Relaxed structures: Bi3SbSe3Te3

In Bi3SbSe3Te3, every Bi atom was replaced by Sc, As or In. Each began in the structure of Bi3SbSe3Te3, and the atoms and the lattice relaxed within its symmetry.

Bi3SbSe3Te3 (Pm), relaxed in PBE+D3(BJ) (our DFT code):
{"group": "Pm", "cell": {"a": 7.348, "b": 4.243, "c": 10.032, "beta": 104.0}, "sites": [["Bi", "1a", 0.4011, 0, 0.2155], ["Bi", "1a", 0.5892, 0, 0.7853], ["Bi", "1b", 0.1047, 0.5, 0.7937], ["Sb", "1b", 0.909, 0.5, 0.2158], ["Se", "1a", 0.2109, 0, 0.6322], ["Se", "1a", 0.8013, 0, 0.365], ["Se", "1b", 0.2747, 0.5, 0.3709], ["Te", "1a", 0.9997, 0, 0.0058], ["Te", "1b", 0.5053, 0.5, 0.0098], ["Te", "1b", 0.7041, 0.5, 0.606]]}

Bi3SbSe3Te3 (Pm), relaxed in r2SCAN+rVV10 (our DFT code):
{"group": "Pm", "cell": {"a": 7.362, "b": 4.25, "c": 10.33, "beta": 103.59}, "sites": [["Bi", "1a", 0.3981, 0, 0.2074], ["Bi", "1a", 0.5895, 0, 0.7874], ["Bi", "1b", 0.1077, 0.5, 0.8018], ["Sb", "1b", 0.9098, 0.5, 0.2143], ["Se", "1a", 0.215, 0, 0.6451], ["Se", "1a", 0.7986, 0, 0.3543], ["Se", "1b", 0.2696, 0.5, 0.3584], ["Te", "1a", 0.0004, 0, 0.0059], ["Te", "1b", 0.5037, 0.5, 0.0084], ["Te", "1b", 0.7075, 0.5, 0.6169]]}

Bi3SbSe3Te3 (Pm), relaxed in LDA (CP2K):
{"group": "Pm", "cell": {"a": 7.323, "b": 4.226, "c": 9.883, "beta": 104.17}, "sites": [["Bi", "1a", 0.4004, 0, 0.2157], ["Bi", "1a", 0.587, 0, 0.7833], ["Bi", "1b", 0.1055, 0.5, 0.7922], ["Sb", "1b", 0.9101, 0.5, 0.2179], ["Se", "1a", 0.2098, 0, 0.6279], ["Se", "1a", 0.8016, 0, 0.3688], ["Se", "1b", 0.277, 0.5, 0.3744], ["Te", "1a", 0.9997, 0, 0.0053], ["Te", "1b", 0.5057, 0.5, 0.0106], ["Te", "1b", 0.7033, 0.5, 0.604]]}

Sc3SbSe3Te3 (Pm), relaxed in r2SCAN+rVV10 (our DFT code):
{"group": "Pm", "cell": {"a": 7.024, "b": 4.042, "c": 10.149, "beta": 103.49}, "sites": [["Sb", "1b", 0.9079, 0.5, 0.2123], ["Sc", "1a", 0.3915, 0, 0.1909], ["Sc", "1a", 0.5936, 0, 0.8042], ["Sc", "1b", 0.1081, 0.5, 0.7998], ["Se", "1a", 0.2264, 0, 0.6741], ["Se", "1a", 0.7676, 0, 0.3445], ["Se", "1b", 0.2916, 0.5, 0.3341], ["Te", "1a", 0.0013, 0, 0.9925], ["Te", "1b", 0.4976, 0.5, 0.0005], ["Te", "1b", 0.7145, 0.5, 0.6472]]}

Sc3SbSe3Te3 (Pm), relaxed in LDA (CP2K):
{"group": "Pm", "cell": {"a": 6.905, "b": 3.972, "c": 9.929, "beta": 103.66}, "sites": [["Sb", "1b", 0.9091, 0.5, 0.2168], ["Sc", "1a", 0.3903, 0, 0.1887], ["Sc", "1a", 0.5921, 0, 0.8023], ["Sc", "1b", 0.1084, 0.5, 0.7994], ["Se", "1a", 0.2236, 0, 0.6697], ["Se", "1a", 0.7638, 0, 0.3521], ["Se", "1b", 0.3003, 0.5, 0.3383], ["Te", "1a", 0.9987, 0, 0.9912], ["Te", "1b", 0.5, 0.5, 0.999], ["Te", "1b", 0.7136, 0.5, 0.6425]]}

As3SbSe3Te3 (Pm), relaxed in r2SCAN+rVV10 (our DFT code):
{"group": "Pm", "cell": {"a": 7.036, "b": 3.967, "c": 10.074, "beta": 102.88}, "sites": [["As", "1a", 0.3648, 0, 0.1715], ["As", "1a", 0.5776, 0, 0.7749], ["As", "1b", 0.1325, 0.5, 0.8223], ["Sb", "1b", 0.9066, 0.5, 0.2301], ["Se", "1a", 0.2345, 0, 0.6612], ["Se", "1a", 0.7844, 0, 0.3708], ["Se", "1b", 0.2823, 0.5, 0.3388], ["Te", "1a", 0.0082, 0, 0.9942], ["Te", "1b", 0.494, 0.5, 0.0015], ["Te", "1b", 0.7152, 0.5, 0.6348]]}

As3SbSe3Te3 (Pm), relaxed in LDA (CP2K):
{"group": "Pm", "cell": {"a": 6.921, "b": 3.969, "c": 9.536, "beta": 103.99}, "sites": [["As", "1a", 0.3897, 0, 0.1968], ["As", "1a", 0.5788, 0, 0.788], ["As", "1b", 0.1107, 0.5, 0.7991], ["Sb", "1b", 0.9063, 0.5, 0.2168], ["Se", "1a", 0.2214, 0, 0.6423], ["Se", "1a", 0.7819, 0, 0.3746], ["Se", "1b", 0.3, 0.5, 0.3605], ["Te", "1a", 0.0084, 0, 0.9916], ["Te", "1b", 0.4949, 0.5, 0.004], ["Te", "1b", 0.7079, 0.5, 0.6262]]}

In3SbSe3Te3 (Pm), relaxed in r2SCAN+rVV10 (our DFT code):
{"group": "Pm", "cell": {"a": 7.1, "b": 4.138, "c": 10.049, "beta": 104.39}, "sites": [["In", "1a", 0.4054, 0, 0.2133], ["In", "1a", 0.5987, 0, 0.8025], ["In", "1b", 0.1064, 0.5, 0.7848], ["Sb", "1b", 0.9036, 0.5, 0.1999], ["Se", "1a", 0.2269, 0, 0.6581], ["Se", "1a", 0.7888, 0, 0.3524], ["Se", "1b", 0.2799, 0.5, 0.3488], ["Te", "1a", 0.0005, 0, 0.9972], ["Te", "1b", 0.4811, 0.5, 0.0032], ["Te", "1b", 0.7087, 0.5, 0.6399]]}

In3SbSe3Te3 (Pm), relaxed in LDA (CP2K):
{"group": "Pm", "cell": {"a": 7.078, "b": 4.114, "c": 9.613, "beta": 104.6}, "sites": [["In", "1a", 0.4052, 0, 0.2194], ["In", "1a", 0.5941, 0, 0.7984], ["In", "1b", 0.1039, 0.5, 0.7792], ["Sb", "1b", 0.9054, 0.5, 0.2053], ["Se", "1a", 0.2217, 0, 0.6452], ["Se", "1a", 0.7919, 0, 0.3647], ["Se", "1b", 0.2852, 0.5, 0.3629], ["Te", "1a", 0.0031, 0, 0.9949], ["Te", "1b", 0.4853, 0.5, 0.0032], ["Te", "1b", 0.7042, 0.5, 0.6267]]}

In3SbSe3Te3 (Pm), held on the lattice of Bi3SbSe3Te3, relaxed in PBE+D3(BJ) (our DFT code):
{"group": "Pm", "cell": {"a": 7.349, "b": 4.241, "c": 10.049, "beta": 103.98}, "sites": [["In", "1a", 0.4062, 0, 0.2138], ["In", "1a", 0.602, 0, 0.8022], ["In", "1b", 0.1079, 0.5, 0.7867], ["Sb", "1b", 0.9, 0.5, 0.1976], ["Se", "1a", 0.2328, 0, 0.6634], ["Se", "1a", 0.7835, 0, 0.3492], ["Se", "1b", 0.274, 0.5, 0.3444], ["Te", "1a", 0.997, 0, 0.9966], ["Te", "1b", 0.4817, 0.5, 0.0054], ["Te", "1b", 0.7148, 0.5, 0.6409]]}

In3SbSe3Te3 (Pm), held on the lattice of Bi3SbSe3Te3, relaxed in r2SCAN+rVV10 (our DFT code):
{"group": "Pm", "cell": {"a": 7.364, "b": 4.246, "c": 10.345, "beta": 103.6}, "sites": [["In", "1a", 0.4201, 0, 0.2106], ["In", "1a", 0.6131, 0, 0.7814], ["In", "1b", 0.1146, 0.5, 0.8075], ["Sb", "1b", 0.8968, 0.5, 0.1977], ["Se", "1a", 0.2456, 0, 0.6879], ["Se", "1a", 0.7872, 0, 0.3446], ["Se", "1b", 0.2642, 0.5, 0.3301], ["Te", "1a", 0.9598, 0, 0.9854], ["Te", "1b", 0.4661, 0.5, 0.0175], ["Te", "1b", 0.7326, 0.5, 0.6373]]}

In3SbSe3Te3 (Pm), held on the lattice of Bi3SbSe3Te3, relaxed in LDA (CP2K):
{"group": "Pm", "cell": {"a": 7.325, "b": 4.223, "c": 9.906, "beta": 104.14}, "sites": [["In", "1a", 0.4046, 0, 0.2117], ["In", "1a", 0.5997, 0, 0.8007], ["In", "1b", 0.1079, 0.5, 0.7881], ["Sb", "1b", 0.901, 0.5, 0.1996], ["Se", "1a", 0.2309, 0, 0.6643], ["Se", "1a", 0.7811, 0, 0.3501], ["Se", "1b", 0.2778, 0.5, 0.3445], ["Te", "1a", 0.9977, 0, 0.9962], ["Te", "1b", 0.4845, 0.5, 0.0044], ["Te", "1b", 0.7147, 0.5, 0.6404]]}
